Relaxed structures: Ga4Al4P3As5

One point defect at a time was put into Ga4Al4P3As5: Al vacancy (site 4 of 4); Ga vacancy (site 4 of 4); Al-on-As antisite (site 1 of 5). The perfect cell has 32 atoms. Its lattice was held, and the atoms relaxed.

A neutral Al vacancy (site 4 of 4) in Ga4Al4P3As5 (Pm), 32-atom cell, spin-polarized, relaxed in PBEsol:
31
Lattice="0 -7.8817 0 6.8227 -3.9409 -0.0002 -0.0005 -3.9409 12.9643" pbc="T T T"
As 5.657 -11.813 2.409
As 2.292 -9.852 2.404
As 5.657 -7.891 2.409
As 2.314 -5.911 2.384
Al 1.139 -7.87 3.239
Al 1.139 -3.953 3.239
Ga 4.543 -9.852 3.344
Ga 4.563 -5.911 3.344
P 4.558 -9.852 5.708
As 1.144 -7.857 5.696
P 4.598 -5.911 5.715
As 1.144 -3.965 5.696
Ga 2.322 -9.852 6.488
Ga 5.653 -11.801 6.582
Ga 5.653 -7.903 6.582
Ga 2.378 -5.911 6.584
P 5.633 -11.851 8.923
As 2.28 -9.852 8.92
P 5.633 -7.854 8.923
As 2.537 -5.911 9.024
Al 1.071 -7.842 9.643
Al 1.071 -3.98 9.643
Al 4.612 -9.852 9.703
P 4.501 -13.793 12.019
As 1.08 -11.826 12.111
P 4.55 -9.852 12.106
As 1.08 -7.879 12.111
Ga 5.569 -11.867 12.882
Al 2.308 -9.852 12.874
Ga 5.569 -7.837 12.882
Al 2.316 -5.911 12.89

A neutral Ga vacancy (site 4 of 4) in Ga4Al4P3As5 (Pm), 32-atom cell, relaxed in PBEsol:
31
Lattice="0 -7.8817 0 6.8227 -3.9409 -0.0002 -0.0005 -3.9409 12.9643" pbc="T T T"
As 5.661 -3.941 2.144
As 2.324 -9.834 2.402
As 5.662 -7.882 2.419
As 2.324 -5.929 2.402
Al 1.068 -7.882 3.185
Al 1.153 -3.941 3.192
Ga 4.611 -9.92 3.3
Ga 4.611 -5.843 3.3
P 4.564 -9.863 5.697
As 1.109 -7.882 5.659
P 4.564 -5.9 5.697
As 1.117 -3.941 5.657
Ga 2.321 -9.855 6.474
Ga 5.632 -7.882 6.534
Ga 2.321 -5.908 6.474
Ga 5.637 -11.823 6.555
P 5.662 -11.823 8.933
As 2.287 -9.865 8.927
P 5.641 -7.882 8.919
As 2.287 -5.898 8.927
Al 1.084 -7.882 9.698
Al 4.595 -9.86 9.804
Al 4.595 -5.903 9.804
Al 1.051 -3.941 9.757
P 4.626 -13.842 12.175
As 0.922 -11.823 12.224
P 4.626 -9.803 12.175
As 1.139 -7.882 12.152
Ga 5.615 -11.823 12.905
Al 2.358 -9.893 12.888
Al 2.358 -5.87 12.888

A neutral Al-on-As antisite (site 1 of 5) in Ga4Al4P3As5 (Pm), 32-atom cell, relaxed in PBEsol:
32
Lattice="0 -7.8817 0 6.8227 -3.9409 -0.0002 -0.0005 -3.9409 12.9643" pbc="T T T"
Al 2.329 -5.911 2.283
As 5.647 -11.836 2.432
As 2.314 -9.852 2.4
As 5.647 -7.869 2.432
Ga 4.565 -9.852 3.337
Al 1.104 -7.93 3.3
Al 1.104 -3.893 3.3
Ga 4.527 -5.911 3.419
P 4.566 -9.852 5.715
As 1.122 -7.9 5.72
As 1.122 -3.922 5.72
P 4.604 -5.911 5.753
Ga 2.342 -5.911 6.447
Ga 2.342 -9.852 6.517
Ga 5.638 -11.812 6.555
Ga 5.638 -7.892 6.555
P 5.656 -11.827 8.917
As 2.302 -9.852 8.943
P 5.656 -7.878 8.917
As 2.305 -5.911 8.879
Al 1.079 -7.862 9.644
Al 1.079 -3.961 9.644
Al 4.621 -9.852 9.734
Al 4.592 -5.911 9.746
P 4.563 -13.793 12.134
As 1.1 -11.848 12.08
P 4.592 -9.852 12.092
As 1.1 -7.856 12.08
Al 2.32 -9.852 12.759
Ga 5.631 -11.817 12.932
Ga 5.631 -7.887 12.932
Al 2.317 -5.911 12.898
